Relaxed structures: LaAgCu

In LaAgCu, every Cu atom was replaced by Li, Ni, Zn or Au. Each began in the structure of LaAgCu, and the atoms and the lattice relaxed within its symmetry.

LaAgAu (P-6m2), relaxed in PBE (VASP):
{"group": "P-6m2", "cell": {"a": 4.79, "c": 3.75}, "sites": [["Ag", "1d", "1/3", "2/3", 0.5], ["Au", "1b", 0, 0, 0.5], ["La", "1e", "2/3", "1/3", 0]]}

LaAgZn (P-6m2), held on the lattice of LaAgCu, relaxed in PBE (VASP):
{"group": "P-6m2", "cell": {"a": 4.58, "c": 3.836}, "sites": [["Ag", "1d", "1/3", "2/3", 0.5], ["La", "1e", "2/3", "1/3", 0], ["Zn", "1b", 0, 0, 0.5]]}
